Relaxed structures: InGa2AlAs4

One point defect at a time was put into InGa2AlAs4: Ga vacancy; Ga-on-As antisite (next to 2 Ga and 2 In). The perfect cell has 64 atoms. Its lattice was held, and the atoms relaxed.

A neutral Ga vacancy in InGa2AlAs4 (Amm2), 64-atom cell, relaxed in r2SCAN:
63
Lattice="-8.1676 -8.1667 0 8.1676 -8.1667 0 0 0 11.5933" pbc="T T T"
Al -0.004 -12.273 0.005
Al -4.08 -12.231 0.033
In -0.01 -8.187 0.004
In 4.094 -8.187 0.004
Al -4.08 -4.106 0.005
Al -0.004 -4.065 0.033
In -4.111 -8.256 0.104
In 0.028 -0.09 0.104
As 0.015 -14.228 1.519
As 0.002 -10.305 1.506
As 4.082 -10.305 1.506
As -4.099 -6.061 1.519
As -0.004 -6.062 1.498
As 4.088 -6.062 1.498
As -4.191 -10.367 1.637
As 0.107 -2.2 1.637
Ga -2.081 -10.227 2.874
Ga 2.042 -10.177 2.903
Ga -2.047 -6.147 2.896
Ga 2.042 -6.055 2.907
Ga 6.131 -6.147 2.896
Ga -2.003 -2.06 2.874
Ga -6.126 -6.158 2.964
As 2.042 -3.81 3.905
As -2.051 -12.263 4.237
As 2.042 -12.217 4.244
As -2.033 -4.097 4.237
As -6.126 -8.2 4.316
As 2.042 -8.129 4.349
As -2.056 -8.184 4.351
As 6.139 -8.184 4.351
In 0.115 -4.047 5.698
In 3.969 -4.047 5.698
In -0.005 -12.249 5.829
Al -8.112 -8.15 5.762
Al -4.14 -8.15 5.762
Al -0.009 -8.149 5.778
Al 4.093 -8.149 5.778
In -4.079 -4.082 5.829
As 0.001 -14.374 7.32
As -4.102 -10.126 7.272
As -0.007 -10.105 7.307
As 4.091 -10.105 7.307
As -4.085 -6.207 7.32
As 0.016 -6.173 7.271
As 4.068 -6.173 7.271
As 0.019 -1.959 7.272
Ga -2.045 -14.275 8.695
Ga -2.067 -10.217 8.684
Ga 2.042 -10.216 8.693
Ga -6.126 -6.138 8.718
Ga -2.039 -6.109 8.695
Ga 2.042 -6.101 8.687
Ga -2.017 -2.05 8.684
Ga 2.042 -2.05 8.695
As -2.07 -8.176 10.037
As 2.042 -8.161 10.018
As 6.154 -8.176 10.037
As -6.126 -8.188 10.062
As 2.042 -12.253 10.154
As -2.045 -12.243 10.151
As -2.039 -4.076 10.151
As 2.042 -4.083 10.164

A neutral Ga vacancy in InGa2AlAs4 (Amm2), 64-atom cell, relaxed in PBEsol:
63
Lattice="-8.1552 -8.1528 0 8.1552 -8.1528 0 0 0 11.5626" pbc="T T T"
Al -0.006 -12.254 0.006
Al -4.077 -12.191 0.042
In -0.011 -8.173 0.01
In 4.089 -8.173 0.01
Al -4.071 -4.101 0.006
Al -0.001 -4.038 0.042
In -4.104 -8.259 0.114
In 0.026 -0.106 0.114
As 0.017 -14.212 1.517
As -0.011 -10.289 1.51
As 4.088 -10.289 1.51
As -4.095 -6.059 1.517
As -0.001 -6.045 1.496
As 4.078 -6.045 1.496
As -4.264 -10.349 1.678
As 0.186 -2.196 1.678
Ga -2.109 -10.208 2.856
Ga 2.039 -10.155 2.896
Ga -2.043 -6.138 2.89
Ga 6.12 -6.138 2.89
Ga 2.039 -6.007 2.915
Ga -1.969 -2.056 2.856
Ga -6.116 -6.174 2.965
As 2.039 -3.712 3.84
As -2.063 -12.241 4.229
As 2.039 -12.207 4.228
As -6.116 -8.272 4.248
As -2.015 -4.088 4.229
As -2.061 -8.173 4.336
As 6.138 -8.173 4.336
As 2.039 -8.1 4.33
Al -8.081 -8.139 5.734
Al -4.152 -8.139 5.734
In 0.146 -4.043 5.676
In 3.932 -4.043 5.676
In -0.008 -12.229 5.813
Al -0.01 -8.134 5.756
Al 4.088 -8.134 5.756
In -4.07 -4.077 5.813
As -4.1 -10.111 7.249
As 0.018 -6.159 7.25
As 4.06 -6.159 7.25
As 0.022 -1.958 7.249
As 0.002 -14.354 7.299
As -0.008 -10.088 7.286
As 4.085 -10.088 7.286
As -4.08 -6.202 7.299
Ga -2.045 -14.248 8.672
Ga -2.065 -10.203 8.658
Ga 2.039 -10.201 8.669
Ga -6.116 -6.125 8.698
Ga -2.033 -6.096 8.672
Ga 2.039 -6.087 8.668
Ga -2.012 -2.05 8.658
Ga 2.039 -2.048 8.673
As -6.116 -8.176 10.043
As -2.07 -8.164 10.014
As 6.148 -8.164 10.014
As 2.039 -8.146 9.996
As -2.047 -12.22 10.126
As 2.039 -12.231 10.128
As -2.031 -4.067 10.126
As 2.039 -4.074 10.139

A neutral Ga-on-As antisite (next to 2 Ga and 2 In) in InGa2AlAs4 (Amm2), 64-atom cell, relaxed in r2SCAN:
{"group": "Cmm2", "cell": {"a": 16.333, "b": 16.335, "c": 11.593}, "sites": [["Al", "4e", 0, 0.1245, 0.5005], ["Al", "4e", 0, 0.3743, 0.4997], ["Al", "8f", 0.249, 0.3754, 0.0015], ["As", "2a", 0, 0, 0.6252], ["As", "2b", 0, 0.5, 0.1318], ["As", "2b", 0, 0.5, 0.624], ["As", "4c", 0.25, 0.25, 0.125], ["As", "4c", 0.25, 0.25, 0.6377], ["As", "4d", 0.2457, 0.5, 0.632], ["As", "4d", 0.2471, 0.5, 0.1262], ["As", "4e", 0, 0.2346, 0.1311], ["As", "4e", 0, 0.2496, 0.6251], ["As", "8f", 0.1179, 0.3735, 0.3669], ["As", "8f", 0.1225, 0.125, 0.3749], ["As", "8f", 0.1292, 0.3742, 0.8716], ["As", "8f", 0.1331, 0.1235, 0.8672], ["Ga", "2a", 0, 0, 0.1628], ["Ga", "4d", 0.123, 0.5, 0.2492], ["Ga", "4d", 0.1231, 0.5, 0.752], ["Ga", "4d", 0.1287, 0, 0.7446], ["Ga", "4d", 0.1299, 0, 0.2533], ["Ga", "8f", 0.1243, 0.2499, 0.7507], ["Ga", "8f", 0.1244, 0.2465, 0.2495], ["In", "4e", 0, 0.1061, 0.9854], ["In", "4e", 0, 0.3683, 0.0024], ["In", "8f", 0.2464, 0.3732, 0.4995]]}

A neutral Ga-on-As antisite (next to 2 Ga and 2 In) in InGa2AlAs4 (Amm2), 64-atom cell, relaxed in PBEsol:
{"group": "Cmm2", "cell": {"a": 16.306, "b": 16.31, "c": 11.563}, "sites": [["Al", "4e", 0, 0.1243, 0.5005], ["Al", "4e", 0, 0.3742, 0.4999], ["Al", "8f", 0.2491, 0.3753, 0.0015], ["As", "2a", 0, 0, 0.6256], ["As", "2b", 0, 0.5, 0.1311], ["As", "2b", 0, 0.5, 0.6241], ["As", "4c", 0.25, 0.25, 0.1252], ["As", "4c", 0.25, 0.25, 0.6381], ["As", "4d", 0.2454, 0.5, 0.6316], ["As", "4d", 0.2468, 0.5, 0.126], ["As", "4e", 0, 0.2335, 0.1304], ["As", "4e", 0, 0.2495, 0.625], ["As", "8f", 0.1178, 0.3733, 0.3664], ["As", "8f", 0.1227, 0.1249, 0.3748], ["As", "8f", 0.129, 0.3742, 0.8716], ["As", "8f", 0.1328, 0.1234, 0.8672], ["Ga", "2a", 0, 0, 0.1655], ["Ga", "4d", 0.1228, 0.5, 0.7522], ["Ga", "4d", 0.1228, 0.5, 0.2491], ["Ga", "4d", 0.1288, 0, 0.7444], ["Ga", "4d", 0.1311, 0, 0.2535], ["Ga", "8f", 0.1239, 0.2498, 0.7509], ["Ga", "8f", 0.1243, 0.2464, 0.2491], ["In", "4e", 0, 0.1041, 0.986], ["In", "4e", 0, 0.3677, 0.0028], ["In", "8f", 0.246, 0.3729, 0.4995]]}
